Relaxed structures: PtCuAl

In PtCuAl, every Pt atom was replaced by Ru, Rh or Ag. Each began in the structure of PtCuAl, and the atoms and the lattice relaxed within its symmetry.

PtCuAl (P-3m1), relaxed in r2SCAN+SOC (our DFT code):
{"group": "P-3m1", "cell": {"a": 4.249, "c": 5.216}, "sites": [["Al", "2d", "1/3", "2/3", 0.6901], ["Cu", "1a", 0, 0, 0], ["Cu", "1b", 0, 0, 0.5], ["Pt", "2d", "1/3", "2/3", 0.2011]]}

PtCuAl (P-3m1), relaxed in r2SCAN-L (VASP):
{"group": "P-3m1", "cell": {"a": 4.275, "c": 5.254}, "sites": [["Al", "2d", "1/3", "2/3", 0.6984], ["Cu", "1a", 0, 0, 0], ["Cu", "1b", 0, 0, 0.5], ["Pt", "2d", "1/3", "2/3", 0.2106]]}

PtCuAl (P-3m1), relaxed in HSE12 (our DFT code):
{"group": "P-3m1", "cell": {"a": 4.261, "c": 5.235}, "sites": [["Al", "2d", "1/3", "2/3", 0.6898], ["Cu", "1a", 0, 0, 0], ["Cu", "1b", 0, 0, 0.5], ["Pt", "2d", "1/3", "2/3", 0.2004]]}

PtCuAl (P-3m1), relaxed in HSE06 (our DFT code):
{"group": "P-3m1", "cell": {"a": 4.264, "c": 5.243}, "sites": [["Al", "2d", "1/3", "2/3", 0.6913], ["Cu", "1a", 0, 0, 0], ["Cu", "1b", 0, 0, 0.5], ["Pt", "2d", "1/3", "2/3", 0.2022]]}

RuCuAl (P-3m1), relaxed in PBEsol (our DFT code):
{"group": "P-3m1", "cell": {"a": 4.194, "c": 5.014}, "sites": [["Al", "2d", "1/3", "2/3", 0.6738], ["Cu", "1a", 0, 0, 0], ["Cu", "1b", 0, 0, 0.5], ["Ru", "2d", "1/3", "2/3", 0.1717]]}

RuCuAl (P-3m1), relaxed in r2SCAN+SOC (our DFT code):
{"group": "P-3m1", "cell": {"a": 4.205, "c": 5.026}, "sites": [["Al", "2d", "1/3", "2/3", 0.6757], ["Cu", "1a", 0, 0, 0], ["Cu", "1b", 0, 0, 0.5], ["Ru", "2d", "1/3", "2/3", 0.174]]}

RuCuAl (P-3m1), relaxed in r2SCAN-L (VASP):
{"group": "P-3m1", "cell": {"a": 4.225, "c": 5.048}, "sites": [["Al", "2d", "1/3", "2/3", 0.6792], ["Cu", "1a", 0, 0, 0], ["Cu", "1b", 0, 0, 0.5], ["Ru", "2d", "1/3", "2/3", 0.1778]]}

RuCuAl (P-3m1), relaxed in HSE12 (our DFT code):
{"group": "P-3m1", "cell": {"a": 4.211, "c": 5.008}, "sites": [["Al", "2d", "1/3", "2/3", 0.6921], ["Cu", "1a", 0, 0, 0], ["Cu", "1b", 0, 0, 0.5], ["Ru", "2d", "1/3", "2/3", 0.1871]]}

RuCuAl (P-3m1), relaxed in HSE06 (our DFT code):
{"group": "P-3m1", "cell": {"a": 4.215, "c": 5.018}, "sites": [["Al", "2d", "1/3", "2/3", 0.6891], ["Cu", "1a", 0, 0, 0], ["Cu", "1b", 0, 0, 0.5], ["Ru", "2d", "1/3", "2/3", 0.185]]}

RhCuAl (P-3m1), relaxed in PBEsol (our DFT code):
{"group": "P-3m1", "cell": {"a": 4.189, "c": 5.051}, "sites": [["Al", "2d", "1/3", "2/3", 0.688], ["Cu", "1a", 0, 0, 0], ["Cu", "1b", 0, 0, 0.5], ["Rh", "2d", "1/3", "2/3", 0.1883]]}

RhCuAl (P-3m1), relaxed in r2SCAN+SOC (our DFT code):
{"group": "P-3m1", "cell": {"a": 4.199, "c": 5.066}, "sites": [["Al", "2d", "1/3", "2/3", 0.6873], ["Cu", "1a", 0, 0, 0], ["Cu", "1b", 0, 0, 0.5], ["Rh", "2d", "1/3", "2/3", 0.1885]]}

RhCuAl (P-3m1), relaxed in r2SCAN-L (VASP):
{"group": "P-3m1", "cell": {"a": 4.219, "c": 5.093}, "sites": [["Al", "2d", "1/3", "2/3", 0.6892], ["Cu", "1a", 0, 0, 0], ["Cu", "1b", 0, 0, 0.5], ["Rh", "2d", "1/3", "2/3", 0.1907]]}

RhCuAl (P-3m1), relaxed in HSE12 (our DFT code):
{"group": "P-3m1", "cell": {"a": 4.2, "c": 5.065}, "sites": [["Al", "2d", "1/3", "2/3", 0.6944], ["Cu", "1a", 0, 0, 0], ["Cu", "1b", 0, 0, 0.5], ["Rh", "2d", "1/3", "2/3", 0.1929]]}

RhCuAl (P-3m1), relaxed in HSE06 (our DFT code):
{"group": "P-3m1", "cell": {"a": 4.206, "c": 5.073}, "sites": [["Al", "2d", "1/3", "2/3", 0.6936], ["Cu", "1a", 0, 0, 0], ["Cu", "1b", 0, 0, 0.5], ["Rh", "2d", "1/3", "2/3", 0.1928]]}

AgCuAl (P-3m1), unstable to distortion according to a learned potential, relaxed in PBEsol (our DFT code):
{"group": "P-3m1", "cell": {"a": 4.31, "c": 5.307}, "sites": [["Ag", "2d", "1/3", "2/3", 0.1703], ["Al", "2d", "1/3", "2/3", 0.6666], ["Cu", "1a", 0, 0, 0], ["Cu", "1b", 0, 0, 0.5]]}

AgCuAl (P-3m1), unstable to distortion according to a learned potential, relaxed in r2SCAN+SOC (our DFT code):
{"group": "P-3m1", "cell": {"a": 4.325, "c": 5.338}, "sites": [["Ag", "2d", "1/3", "2/3", 0.1669], ["Al", "2d", "1/3", "2/3", 0.6616], ["Cu", "1a", 0, 0, 0], ["Cu", "1b", 0, 0, 0.5]]}

AgCuAl (P-3m1), unstable to distortion according to a learned potential, relaxed in r2SCAN-L (VASP):
{"group": "P-3m1", "cell": {"a": 4.345, "c": 5.372}, "sites": [["Ag", "2d", "1/3", "2/3", 0.1652], ["Al", "2d", "1/3", "2/3", 0.6589], ["Cu", "1a", 0, 0, 0], ["Cu", "1b", 0, 0, 0.5]]}

AgCuAl (P-3m1), unstable to distortion according to a learned potential, relaxed in HSE12 (our DFT code):
{"group": "P-3m1", "cell": {"a": 4.357, "c": 5.38}, "sites": [["Ag", "2d", "1/3", "2/3", 0.1666], ["Al", "2d", "1/3", "2/3", 0.6606], ["Cu", "1a", 0, 0, 0], ["Cu", "1b", 0, 0, 0.5]]}

AgCuAl (P-3m1), unstable to distortion according to a learned potential, relaxed in HSE06 (our DFT code):
{"group": "P-3m1", "cell": {"a": 4.358, "c": 5.382}, "sites": [["Ag", "2d", "1/3", "2/3", 0.1677], ["Al", "2d", "1/3", "2/3", 0.6619], ["Cu", "1a", 0, 0, 0], ["Cu", "1b", 0, 0, 0.5]]}

AgCuAl (P-3m1), held on the lattice of PtCuAl, relaxed in r2SCAN (our DFT code):
{"group": "P-3m1", "cell": {"a": 4.253, "c": 5.22}, "sites": [["Ag", "2d", "1/3", "2/3", 0.1677], ["Al", "2d", "1/3", "2/3", 0.6623], ["Cu", "1a", 0, 0, 0], ["Cu", "1b", 0, 0, 0.5]]}

AgCuAl (P-3m1), held on the lattice of PtCuAl, relaxed in PBEsol (our DFT code):
{"group": "P-3m1", "cell": {"a": 4.242, "c": 5.201}, "sites": [["Ag", "2d", "1/3", "2/3", 0.1707], ["Al", "2d", "1/3", "2/3", 0.6666], ["Cu", "1a", 0, 0, 0], ["Cu", "1b", 0, 0, 0.5]]}

AgCuAl (P-3m1), held on the lattice of PtCuAl, relaxed in r2SCAN+SOC (our DFT code):
{"group": "P-3m1", "cell": {"a": 4.249, "c": 5.216}, "sites": [["Ag", "2d", "1/3", "2/3", 0.1679], ["Al", "2d", "1/3", "2/3", 0.6625], ["Cu", "1a", 0, 0, 0], ["Cu", "1b", 0, 0, 0.5]]}

AgCuAl (P-3m1), held on the lattice of PtCuAl, relaxed in r2SCAN-L (VASP):
{"group": "P-3m1", "cell": {"a": 4.275, "c": 5.255}, "sites": [["Ag", "2d", "1/3", "2/3", 0.1656], ["Al", "2d", "1/3", "2/3", 0.6595], ["Cu", "1a", 0, 0, 0], ["Cu", "1b", 0, 0, 0.5]]}

AgCuAl (P-3m1), held on the lattice of PtCuAl, relaxed in HSE12 (our DFT code):
{"group": "P-3m1", "cell": {"a": 4.261, "c": 5.235}, "sites": [["Ag", "2d", "1/3", "2/3", 0.1677], ["Al", "2d", "1/3", "2/3", 0.6617], ["Cu", "1a", 0, 0, 0], ["Cu", "1b", 0, 0, 0.5]]}

AgCuAl (P-3m1), held on the lattice of PtCuAl, relaxed in HSE06 (our DFT code):
{"group": "P-3m1", "cell": {"a": 4.264, "c": 5.244}, "sites": [["Ag", "2d", "1/3", "2/3", 0.1686], ["Al", "2d", "1/3", "2/3", 0.6627], ["Cu", "1a", 0, 0, 0], ["Cu", "1b", 0, 0, 0.5]]}
